Relaxed structures: Gd2O2S

Films of Gd2O2S with (11-20) faces were cut to different thicknesses. Each has the bulk's composition, and bare surfaces. The in-plane lattice was held at the bulk's, and all atoms relaxed.

Gd2O2S (P-3m1), spin-polarized, relaxed in PBEsol:
{"group": "P-3m1", "cell": {"a": 3.818, "c": 6.595}, "sites": [["Gd", "2d", "1/3", "2/3", 0.2807], ["O", "2d", "1/3", "2/3", 0.6295], ["S", "1a", 0, 0, 0]]}

Gd2O2S (P-3m1), spin-polarized, relaxed in r2SCAN:
{"group": "P-3m1", "cell": {"a": 3.853, "c": 6.671}, "sites": [["Gd", "2d", "1/3", "2/3", 0.2816], ["O", "2d", "1/3", "2/3", 0.6288], ["S", "1a", 0, 0, 0]]}

The (11-20) surface of Gd2O2S (P-3m1), 3.8 Å film, spin-polarized, relaxed in PBEsol:
10
Lattice="6.5947 0 0 0 6.6128 0 0 0 14.9089" pbc="T T F"
S 0 3.306 6.425
O 2.504 1.052 6.547
O 4.09 5.561 6.547
Gd 4.733 1.081 6.739
Gd 1.862 5.532 6.739
Gd 1.862 2.226 8.17
Gd 4.733 4.387 8.17
O 4.09 2.255 8.362
O 2.504 4.358 8.362
S 0 0 8.484

The (11-20) surface of Gd2O2S (P-3m1), 3.8 Å film, spin-polarized, relaxed in r2SCAN:
10
Lattice="6.6711 0 0 0 6.6746 0 0 0 14.9089" pbc="T T F"
S 0 3.337 6.406
O 2.538 1.058 6.547
O 4.134 5.617 6.547
Gd 4.783 1.086 6.742
Gd 1.888 5.589 6.742
Gd 1.888 2.252 8.167
Gd 4.783 4.423 8.167
O 4.134 2.279 8.362
O 2.538 4.395 8.362
S 0 0 8.502

The (11-20) surface of Gd2O2S (P-3m1), 5.7 Å film, spin-polarized, relaxed in PBEsol:
15
Lattice="6.5947 0 0 0 6.6128 0 0 0 16.8178" pbc="T T F"
S 0 3.306 6.406
O 2.466 1.026 6.599
Gd 4.636 1.094 6.61
Gd 1.959 5.519 6.61
O 4.129 5.587 6.599
S 0 0 8.409
Gd 1.75 2.218 8.409
O 4.142 2.194 8.409
O 2.453 4.419 8.409
Gd 4.845 4.395 8.409
O 2.466 1.026 10.219
Gd 4.636 1.094 10.208
Gd 1.959 5.519 10.208
O 4.129 5.587 10.219
S 0 3.306 10.412

The (11-20) surface of Gd2O2S (P-3m1), 5.7 Å film, spin-polarized, relaxed in r2SCAN:
15
Lattice="6.6711 0 0 0 6.6746 0 0 0 16.8178" pbc="T T F"
S 0 3.337 6.376
O 2.501 1.033 6.594
Gd 4.681 1.103 6.598
Gd 1.99 5.572 6.598
O 4.17 5.642 6.594
S 0 0 8.409
Gd 1.772 2.242 8.409
O 4.19 2.216 8.409
Gd 4.899 4.433 8.409
O 2.481 4.458 8.409
O 2.501 1.033 10.223
Gd 4.681 1.103 10.22
Gd 1.99 5.572 10.22
O 4.17 5.642 10.223
S 0 3.337 10.442

The (11-20) surface of Gd2O2S (P-3m1), 7.6 Å film, spin-polarized, relaxed in PBEsol:
20
Lattice="6.5947 0 0 0 6.6128 0 0 0 18.7268" pbc="T T F"
S 0 3.306 6.409
O 2.495 1.041 6.588
O 4.1 5.572 6.588
Gd 4.674 1.094 6.66
Gd 1.921 5.519 6.66
Gd 1.815 2.215 8.319
Gd 4.78 4.397 8.319
S 0 0 8.376
O 4.163 2.198 8.44
O 2.432 4.414 8.44
O 2.432 1.108 10.287
O 4.163 5.505 10.287
Gd 4.78 1.091 10.407
S 0 3.306 10.35
Gd 1.815 5.522 10.407
Gd 1.921 2.213 12.067
O 4.1 2.266 12.139
O 2.495 4.347 12.139
Gd 4.674 4.4 12.067
S 0 0 12.318

The (11-20) surface of Gd2O2S (P-3m1), 7.6 Å film, spin-polarized, relaxed in r2SCAN:
20
Lattice="6.6711 0 0 0 6.6746 0 0 0 18.7268" pbc="T T F"
S 0 3.337 6.37
O 2.53 1.048 6.574
Gd 4.721 1.102 6.642
Gd 1.95 5.573 6.642
O 4.141 5.626 6.574
Gd 1.841 2.238 8.307
Gd 4.83 4.436 8.307
S 0 0 8.364
O 4.209 2.22 8.432
O 2.462 4.454 8.432
O 2.462 1.117 10.295
O 4.209 5.558 10.295
Gd 4.83 1.099 10.42
S 0 3.337 10.363
Gd 1.841 5.575 10.42
Gd 1.95 2.235 12.085
Gd 4.721 4.439 12.085
O 4.141 2.289 12.153
O 2.53 4.386 12.153
S 0 0 12.356
